Relaxed structures: InAlN2

In InAlN2, one In atom in 8 was replaced by Zr, Sn or Pb. All runs used one cell of 32 atoms, in which the atoms and the lattice relaxed.

Zr substituting for In in InAlN2 (I-42d), 1 in 8, relaxed in r2SCAN:
{"group": "I-4", "cell": {"a": 6.68, "c": 18.411}, "sites": [["Al", "4e", 0, 0, 0.2505], ["Al", "4f", 0, 0.5, 0.5008], ["Al", "8g", 0.2487, 0.7497, 0.6253], ["In", "2b", 0, 0, 0.5], ["In", "2c", 0, 0.5, 0.25], ["In", "2d", 0, 0.5, 0.75], ["In", "8g", 0.2464, 0.2509, 0.6261], ["N", "8g", 0.0246, 0.2261, 0.3134], ["N", "8g", 0.0249, 0.7345, 0.0598], ["N", "8g", 0.0259, 0.2241, 0.8123], ["N", "8g", 0.0261, 0.7247, 0.5622], ["Zr", "2a", 0, 0, 0]]}

Zr substituting for In in InAlN2 (I-42d), 1 in 8, relaxed in PBE:
{"group": "I-4", "cell": {"a": 6.729, "c": 18.594}, "sites": [["Al", "4e", 0, 0, 0.2507], ["Al", "4f", 0, 0.5, 0.5009], ["Al", "8g", 0.2488, 0.7496, 0.6252], ["In", "2b", 0, 0, 0.5], ["In", "2c", 0, 0.5, 0.25], ["In", "2d", 0, 0.5, 0.75], ["In", "8g", 0.2466, 0.2514, 0.6259], ["N", "8g", 0.0246, 0.2261, 0.3135], ["N", "8g", 0.0254, 0.7355, 0.0594], ["N", "8g", 0.0262, 0.2237, 0.8122], ["N", "8g", 0.0263, 0.7245, 0.5622], ["Zr", "2a", 0, 0, 0]]}

Sn substituting for In in InAlN2 (I-42d), 1 in 8, relaxed in r2SCAN:
{"group": "I-4", "cell": {"a": 6.665, "c": 18.444}, "sites": [["Al", "4e", 0, 0, 0.2502], ["Al", "4f", 0, 0.5, 0.5015], ["Al", "8g", 0.2487, 0.7492, 0.6254], ["In", "2b", 0, 0, 0.5], ["In", "2c", 0, 0.5, 0.25], ["In", "2d", 0, 0.5, 0.75], ["In", "8g", 0.2476, 0.2501, 0.6258], ["N", "8g", 0.024, 0.7304, 0.0609], ["N", "8g", 0.0249, 0.2248, 0.8124], ["N", "8g", 0.0251, 0.226, 0.3129], ["N", "8g", 0.0255, 0.7254, 0.5625], ["Sn", "2a", 0, 0, 0]]}

Sn substituting for In in InAlN2 (I-42d), 1 in 8, relaxed in PBE:
{"group": "I-4", "cell": {"a": 6.719, "c": 18.631}, "sites": [["Al", "4e", 0, 0, 0.2502], ["Al", "4f", 0, 0.5, 0.5015], ["Al", "8g", 0.2487, 0.7493, 0.6255], ["In", "2b", 0, 0, 0.5], ["In", "2c", 0, 0.5, 0.25], ["In", "2d", 0, 0.5, 0.75], ["In", "8g", 0.2475, 0.2502, 0.6258], ["N", "8g", 0.0242, 0.7299, 0.061], ["N", "8g", 0.0252, 0.2245, 0.8124], ["N", "8g", 0.0252, 0.2258, 0.3129], ["N", "8g", 0.0257, 0.7253, 0.5625], ["Sn", "2a", 0, 0, 0]]}

Pb substituting for In in InAlN2 (I-42d), 1 in 8, spin-polarized, relaxed in r2SCAN:
{"group": "I-4", "cell": {"a": 6.695, "c": 18.437}, "sites": [["Al", "4e", 0, 0, 0.2484], ["Al", "4f", 0, 0.5, 0.5002], ["Al", "8g", 0.2473, 0.7522, 0.6264], ["In", "2b", 0, 0, 0.5], ["In", "2c", 0, 0.5, 0.25], ["In", "2d", 0, 0.5, 0.75], ["In", "8g", 0.2475, 0.7522, 0.3738], ["N", "8g", 0.0239, 0.227, 0.8131], ["N", "8g", 0.0244, 0.2234, 0.3108], ["N", "8g", 0.0246, 0.7132, 0.0665], ["N", "8g", 0.0246, 0.7259, 0.5625], ["Pb", "2a", 0, 0, 0]]}

Pb substituting for In in InAlN2 (I-42d), 1 in 8, spin-polarized, relaxed in PBE:
{"group": "I-4", "cell": {"a": 6.747, "c": 18.632}, "sites": [["Al", "4e", 0, 0, 0.2484], ["Al", "4f", 0, 0.5, 0.5002], ["Al", "8g", 0.2473, 0.7522, 0.6264], ["In", "2b", 0, 0, 0.5], ["In", "2c", 0, 0.5, 0.25], ["In", "2d", 0, 0.5, 0.75], ["In", "8g", 0.2475, 0.7523, 0.3738], ["N", "8g", 0.0242, 0.2267, 0.8131], ["N", "8g", 0.0246, 0.2232, 0.3108], ["N", "8g", 0.0248, 0.7134, 0.0663], ["N", "8g", 0.0249, 0.7257, 0.5625], ["Pb", "2a", 0, 0, 0]]}
